Crystal record: SrAuSb (P-6m2)

This crystal was modelled from SrAuP (P-6m2) by replacing P by Sb.

How was it computed?
We optimised the atoms and lattice with plane-wave r2SCAN in our DFT code, keeping the symmetry. We then ran RPA@r2SCAN (VASP) on the result. For comparison we relaxed it with the hybrid HSE06 (our DFT code) and PBEsol (our DFT code).

Computing times, on virtual CPUs of a shared AMD EPYC server
Method | k-points | One run
r2SCAN (our DFT code) | 10×10×8 | 37 s on 1 CPU
r2SCAN (VASP) | 10×10×8 | not given
PBEsol (our DFT code) | 10×10×8 | 24 s on 1 CPU
MS-PBEl (VASP) | 10×10×8 | not given
MS2 (GPAW) | 10×10×8 | not given
HSE06 (our DFT code) | 8×8×7 | 48 s on 4 CPUs
RPA@r2SCAN (VASP) | n/a | not given
One run is the wall time to compute the 3-atom cell from scratch, at fixed geometry with those k-points, plus any analysis of its bands, orbitals and charges, which differs between methods. The RPA's time for a cell covers about twenty starts of its program, on the primitive cell and several k-meshes, which count as one run.

The RPA's numerical error is about 5 meV per atom in a crystal with a clear gap and 15 in one without, or at times three times that, so it doesn't resolve smaller differences. The Fermi velocity is from interpolated bands, which at times puts it 10 to 20% too low. HSE06 tends to make a metal's bands too wide and its moments too large, so a GGA is often nearer to measurement. The density of states is a broadened average over interpolated bands, and can be 20% or more from the value at the Fermi level itself.

Where are the atoms?
Hexagonal, P-6m2 (No. 187), with a = 4.673 Å, c = 4.547 Å
Sb 1f (2/3, 1/3, 1/2)
Sr 1a (0, 0, 0)
Au 1d (1/3, 2/3, 1/2)

What does the calculation predict?
Property | r2SCAN | HSE06 | PBEsol | RPA@r2SCAN
Formation energy (eV/atom) | −0.983 | −0.939 | −0.856 | −0.907
Volume per atom (Å³) | 28.66 | 28.73 | 27.78 | n/a
Bulk modulus (GPa) | n/a | 52 | 55 | n/a
Density of states at E_F (states/eV per atom) | 0.22 | 0.18 | 0.29 | n/a
Shear modulus (GPa) | n/a | 27 | 26 | n/a
Debye temperature from elasticity (K) | n/a | 201 | 198 | n/a
Highest phonon at Γ (cm⁻¹) | 155 | 154 | 163 | n/a
Mean Fermi velocity (10⁵ m/s) | 4.3 | 4.4 | 4.3 | n/a

It has no band gap in r2SCAN. It has none in HSE06 either.

What has been measured?
A sample of this composition has been made, with a cell that fits P63/mmc (Devi et al., 2020).

What is known of its stability?
At 0 K, r2SCAN finds no imaginary vibration at the zone centre, though the machine-learned potential SevenNet-l3i5 finds a vibration that is very soft or unstable.